Crystal record: NiAgIn2 (Fm-3m)

This crystal was modelled from NiAgCu2 (I4/mmm; itself made from Cu by substitution) by replacing Cu by In.

Method
The geometry is from PBEsol (420 eV cutoff) under symmetry constraints. Values from the machine-learned potential PET-OMat-S follow a separate relaxation.

Computing times, on virtual CPUs of a shared Intel Xeon (Granite Rapids) server
Method | k-points | One run
PBEsol | 14×14×14 | 2.1 min on 1 CPU
r2SCAN | 14×14×14 | 1.8 min on 1 CPU
PET-OMat-S | n/a | under 1 s on 1 CPU
One run is the wall time to compute the 4-atom cell from scratch, at fixed geometry with those k-points, plus any analysis of its bands, orbitals and charges, which differs between methods.

The cell's proportions changed by 36% as it relaxed. PBEsol: This metal's shear constants change too much with the k-mesh or smearing to give. The properties listed below are for a state with no moment on Ni. The plasma energy is the unscreened one, from the bands' slopes on the Fermi surface, which was sampled on a fine grid of its own, and not on the k-mesh. It is not the plasmon's energy, which is shifted by transitions between bands. Among metals that have been measured, Drude fits to optical data mostly come within 10% of such values for simple and noble metals. They are up to about 40% lower for transition metals and their compounds, and lower still for strongly correlated ones. The product ρλ of resistivity and mean free path follows from the Fermi surface alone, which was sampled on a fine grid of its own, and not on the k-mesh. It assumes one mean free path λ for all electrons, and gives neither ρ nor λ by itself. The smaller it is, the less resistivity a thin film's or wire's surfaces add. As a guide to real films it is rough: among metals that have been measured, fits to resistivity against thickness match it for some, and are larger for most, at times tenfold.

Structure
data_NiAgIn2
_symmetry_space_group_name_H-M 'Fm-3m'
_symmetry_Int_Tables_number 225
_cell_length_a 6.497
_cell_length_b 6.497
_cell_length_c 6.497
_cell_angle_alpha 90
_cell_angle_beta 90
_cell_angle_gamma 90
loop_
_atom_site_label
_atom_site_fract_x
_atom_site_fract_y
_atom_site_fract_z
Ni1 0 0 0.5
In1 0.25 0.25 0.25
Ag1 0 0 0

Stability
At 0 K, PBEsol finds an imaginary vibration in a supercell of 108 atoms, which may only come from too few k-points.

Properties
Property | Method and value
Formation energy (eV/atom) | PBEsol gives 0.014, PET-OMat-S gives 0.038
Volume per atom (Å³) | PBEsol gives 17.14, PET-OMat-S gives 18.09
Drude plasma energy (mean over directions), in eV | PBEsol gives 6.72
Resistivity times mean free path, ρλ (mean over directions), in 10⁻¹⁶ Ω m² | PBEsol gives 11.82

It has no band gap in PBEsol.